Crystal record: YInGa (P3m1)

This crystal was modelled from LaInGa (P3m1) by replacing La by Y.

Method
We optimised the atoms and lattice with plane-wave PBEsol in our DFT code, keeping the symmetry. For comparison we relaxed it with the hybrid HSE06 (our DFT code), r2SCAN (GPAW) and BEEF-vdW (VASP).

Computing times, on virtual CPUs of a shared AMD EPYC server
Method | k-points | One run
PBEsol (our DFT code) | 10×10×9 | 26 s on 1 CPU
BEEF-vdW (VASP) | 10×10×9 | not given
r2SCAN (GPAW) | 10×10×9 | not given
HSE06 (our DFT code) | 8×8×7 | 49 s on 2 CPUs
One run is the wall time to compute the 3-atom cell from scratch, at fixed geometry with those k-points, plus any analysis of its bands, orbitals and charges, which differs between methods.

The cell's proportions changed by 22% as it relaxed. A machine-learned potential finds that this structure, once disturbed, distorts and gains at least 18 meV per atom. The Fermi velocity is from interpolated bands, which at times puts it 10 to 20% too low. HSE06 tends to make a metal's bands too wide and its moments too large, so a GGA is often nearer to measurement. BEEF-vdW is a GGA with nonlocal correlation for dispersion forces, fitted with surface chemistry in mind. The density of states is a broadened average over interpolated bands, and can be 20% or more from the value at the Fermi level itself.

Properties
Property | PBEsol | HSE06 | r2SCAN | BEEF-vdW
Formation energy (eV/atom) | −0.549 | −0.584 | −0.617 | −0.447
Volume per atom (Å³) | 22.06 | 23.32 | 23.54 | 23.57
Bulk modulus (GPa) | 65 | 55 | n/a | n/a
Density of states at E_F (states/eV per atom) | 0.40 | 0.31 | 0.37 | 0.43
Shear modulus (GPa) | 34 | 32 | n/a | n/a
Debye temperature from elasticity (K) | 264 | 258 | n/a | n/a
Highest phonon at Γ (cm⁻¹) | 200 | 206 | n/a | n/a
Mean Fermi velocity (10⁵ m/s) | 6.3 | 8.0 | 6.4 | 6.2

It has no band gap in PBEsol. It has none in HSE06 either. r2SCAN-L in the program VASP has no result, as it failed a test of convergence. The machine-learned potential PET-MAD-S 1.6 has no result, as it relaxes the crystal to another structure.

Stability
At 0 K, PBEsol finds no imaginary vibration at the zone centre.

Structure
The crystal is trigonal (P3m1). Its primitive cell in extended XYZ format, in Å:
3
Lattice="4.6 0 0 -2.3 3.9837 0 0 0 3.6114" pbc="T T T"
Ga 2.3 1.328 2.079
In 0 2.656 1.735
Y 0 0 0.025